Relaxed structures: Si2N2O

One point defect at a time was put into Si2N2O: N vacancy; Si vacancy; O interstitial. The perfect cell has 30 atoms. Its lattice was held, and the atoms relaxed.

A neutral N vacancy in Si2N2O (Cmc21), 30-atom cell, spin-polarized, relaxed in PBEsol:
29
Lattice="4.4605 2.7589 4.8651 -4.4605 2.7589 4.8651 0 -5.5177 4.8651" pbc="T T T"
Si 1.579 -0.828 3.536
Si 2.913 1.911 3.523
Si -1.586 -0.867 3.619
O 0.008 -1.144 3.842
N -1.976 0.701 4.247
N 2.016 0.658 4.316
Si -1.58 0.869 5.924
Si 1.569 0.795 5.985
O 0.002 -4.36 6.214
O 0.002 1.213 6.163
N -1.917 -0.638 6.741
N -2.52 2.079 6.72
N 1.876 -0.709 6.79
N 2.548 1.962 6.782
Si -2.807 -3.545 8.146
Si -1.562 -0.801 8.425
O 0.061 4.374 8.416
Si 1.582 -0.848 8.493
O 0.001 -1.137 8.75
N -2.469 -2.098 9.116
N 2.497 -2.126 9.231
N -1.978 0.689 9.178
N 1.979 0.636 9.31
Si -2.879 -1.943 10.796
Si 2.887 -2.009 10.939
Si -1.637 0.845 10.858
Si 1.503 0.885 10.988
O -0.079 1.288 11.074
N -1.981 -0.683 11.584

A neutral Si vacancy in Si2N2O (Cmc21), 30-atom cell, spin-polarized, relaxed in PBEsol:
29
Lattice="4.4605 2.7589 4.8651 -4.4605 2.7589 4.8651 0 -5.5177 4.8651" pbc="T T T"
Si -1.575 -0.825 3.533
Si 1.575 -0.84 3.539
Si 2.972 1.904 3.565
O 0.002 -1.183 3.793
N -1.762 0.722 4.273
N 1.963 0.667 4.303
Si -1.576 0.849 5.971
Si 1.581 0.817 5.986
O 0.005 1.175 6.215
O -0.002 -4.344 6.282
N -1.968 -0.665 6.732
N 1.914 -0.7 6.746
N -2.504 2.072 6.734
N 2.518 2.056 6.726
Si -1.564 -0.844 8.392
Si 1.573 -0.841 8.438
O -0.005 -1.195 8.668
O 0.024 4.262 8.847
N 2.547 -2.079 9.15
N -2.578 -1.983 9.164
N -1.966 0.664 9.173
N 1.901 0.721 9.155
Si 2.89 -1.937 10.85
Si -2.898 -1.937 10.852
Si -1.596 0.818 10.87
Si 1.518 0.869 10.862
O -0.044 1.255 11.081
N 1.864 -0.698 11.375
N -1.927 -0.704 11.618

A neutral O interstitial in Si2N2O (Cmc21), 30-atom cell, relaxed in PBEsol:
31
Lattice="4.4605 2.7589 4.8651 -4.4605 2.7589 4.8651 0 -5.5177 4.8651" pbc="T T T"
Si -1.59 -0.9 3.546
Si 2.96 1.884 3.532
Si 1.557 -0.854 3.582
Si -2.842 1.898 3.556
O -0.014 -1.225 3.78
N 1.928 0.715 4.235
N -1.972 0.611 4.296
Si 1.345 1.123 5.802
O -0.165 1.709 5.939
Si -1.595 0.882 5.955
O 0.062 -4.341 6.292
O 0.931 -0.393 6.326
N 2.471 2.041 6.741
N -1.837 -0.657 6.755
N -2.601 2.015 6.752
N 2.151 -0.875 6.92
Si -1.512 -0.844 8.442
Si 1.646 -0.91 8.552
O 0.055 4.303 8.695
O 0.053 -1.212 8.751
N 2.591 -2.154 9.242
N -2.48 -2.096 9.172
N 1.982 0.636 9.223
N -1.902 0.684 9.199
Si -2.836 -1.97 10.864
Si 2.963 -1.962 10.907
Si -1.432 0.729 10.855
Si 1.684 0.833 10.897
O 0.106 1.14 11.169
N -1.79 -0.798 11.569
N 2.032 -0.696 11.626
